GaYBN3 (P3m1)

This crystal was built from GaAlBN3 (P3m1; itself made from BN by substitution) by replacing Al by Y.

The geometry is from PBE (VASP, 520 eV cutoff) under symmetry constraints. Single-point runs followed with the hybrid HSE06 (VASP) and r2SCAN (VASP). Values from the machine-learned potential SevenNet-l3i5 follow a separate relaxation.

Computing times, on virtual CPUs of a shared server
Method | k-points | One run
PBE (VASP) | 9×9×2 | 2.7 min on 1 CPU
r2SCAN (VASP) | 9×9×2 | 9.2 min on 1 CPU
HSE06 (VASP) | 5×5×1 | 7.2 min on 4 CPUs
SevenNet-l3i5 | n/a | under 1 s on 1 CPU
One run is the wall time to compute the 12-atom cell from scratch, at fixed geometry with those k-points, plus any analysis of its bands, orbitals and charges, which differs between methods.

A machine-learned potential finds that this structure, once disturbed, distorts and gains at least 433 meV per atom.

The crystal is trigonal, P3m1 (No. 156), with a = 3.229 Å, c = 15.829 Å. Its sites are B 1b (1/3, 2/3, 0.3238), 1b (1/3, 2/3, 0.6572); N 1b (1/3, 2/3, 0.2292), 1a (0, 0, 0.0672), 1b (1/3, 2/3, 0.5650), 1a (0, 0, 0.3568), 1b (1/3, 2/3, 0.8573), 1a (0, 0, 0.6890); Y 1a (0, 0, 0.5011), 1b (1/3, 2/3, 0.0013); Ga 1a (0, 0, 0.1889), 1a (0, 0, 0.8132). Y has 4 N at 2.12 to 2.28 Å; Ga has 4 N at 1.93 to 1.99 Å; B has 4 N at 1.46 to 1.94 Å.

Property | Method and value
Band gap (eV) | PBE gives 1.30, HSE06 gives 2.26, r2SCAN gives 1.54
Formation energy (eV/atom) | PBE gives −0.380, SevenNet-l3i5 gives −0.404
Volume per atom (Å³) | PBE gives 11.91, SevenNet-l3i5 gives 11.87
Harmonic-mean electron mass (m_e) | PBE gives 0.227, r2SCAN gives 0.231
Harmonic-mean hole mass (m_e) | PBE gives 0.61, r2SCAN gives 0.63

In PBE the gap is direct; the valence edge is mainly N p.

At 0 K, SevenNet-l3i5 finds it unstable, with imaginary vibration at the zone centre (down to 285i cm⁻¹).